Relaxed structures: Sb2FeGaO6

Superlattices of Sb2FeGaO6 and As2FeGaO6 were built with (0001) interfaces. Each has n planes of Sb and then n of As, and n was varied. Each stands free: its atoms and lattice relaxed, so the two kinds of layer share one in-plane lattice. The two pure crystals are given unstrained, in the same structure.

SbAsFeGaO6 (R3), 2 + 2 superlattice, spin-polarized, not the ground state, unstable to distortion according to a learned potential, relaxed in PBE:
{"group": "R3", "cell": {"a": 5.624, "c": 29.689}, "sites": [["As", "3a", 0, 0, 0.2675], ["As", "3a", 0, 0, 0.516], ["Fe", "3a", 0, 0, 0.3639], ["Fe", "3a", 0, 0, 0.859], ["Ga", "3a", 0, 0, 0.1138], ["Ga", "3a", 0, 0, 0.6079], ["O", "9b", 0.0221, 0.5056, 0.7227], ["O", "9b", 0.0222, 0.5188, 0.4716], ["O", "9b", 0.0247, 0.5155, 0.9705], ["O", "9b", 0.0316, 0.5121, 0.2204], ["Sb", "3a", 0, 0, 0.0104], ["Sb", "3a", 0, 0, 0.7598]]}
